Relaxed structures: BaSrMn2O6

Biaxial strain was applied to BaSrMn2O6 in the (0001) plane. Positive strain is tensile. Indices refer to the conventional cell of the ordered crystal (P63/mmc). The atoms and the rest of the lattice relaxed, so that the only stress is the imposed one.

BaSrMn2O6 (P63/mmc), spin-polarized, not the ground state, relaxed in PBEsol (GPAW):
{"group": "P6_3/mmc", "cell": {"a": 5.548, "c": 9.104}, "sites": [["Ba", "2a", 0, 0, 0], ["Mn", "4f", "1/3", "2/3", 0.6127], ["O", "6g", 0, 0.5, 0], ["O", "6h", 0.184, 0.368, 0.75], ["Sr", "2c", "1/3", "2/3", 0.25]]}

BaSrMn2O6 (P63/mmc), +1% biaxial strain in the (0001) plane, spin-polarized, not the ground state, relaxed in PBEsol (GPAW):
{"group": "P6_3/mmc", "cell": {"a": 5.603, "c": 9.058}, "sites": [["Ba", "2a", 0, 0, 0], ["Mn", "4f", "1/3", "2/3", 0.6121], ["O", "6g", 0, 0.5, 0], ["O", "6h", 0.1852, 0.3704, 0.75], ["Sr", "2c", "1/3", "2/3", 0.25]]}

BaSrMn2O6 (P63/mmc), +2% biaxial strain in the (0001) plane, spin-polarized, not the ground state, relaxed in PBEsol (GPAW):
{"group": "P6_3/mmc", "cell": {"a": 5.659, "c": 9.014}, "sites": [["Ba", "2a", 0, 0, 0], ["Mn", "4f", "1/3", "2/3", 0.6116], ["O", "6g", 0, 0.5, 0], ["O", "6h", 0.1864, 0.3728, 0.75], ["Sr", "2c", "1/3", "2/3", 0.25]]}

BaSrMn2O6 (P63/mmc), +3% biaxial strain in the (0001) plane, spin-polarized, not the ground state, relaxed in PBEsol (GPAW):
{"group": "P6_3/mmc", "cell": {"a": 5.714, "c": 8.973}, "sites": [["Ba", "2a", 0, 0, 0], ["Mn", "4f", "1/3", "2/3", 0.6111], ["O", "6g", 0, 0.5, 0], ["O", "6h", 0.1876, 0.3752, 0.75], ["Sr", "2c", "1/3", "2/3", 0.25]]}

BaSrMn2O6 (P63/mmc), +3% biaxial strain in the (0001) plane, other dimensions held, spin-polarized, not the ground state, relaxed in PBEsol (GPAW):
{"group": "P6_3/mmc", "cell": {"a": 5.714, "c": 9.104}, "sites": [["Ba", "2a", 0, 0, 0], ["Mn", "4f", "1/3", "2/3", 0.6117], ["O", "6g", 0, 0.5, 0], ["O", "6h", 0.1881, 0.3761, 0.75], ["Sr", "2c", "1/3", "2/3", 0.25]]}
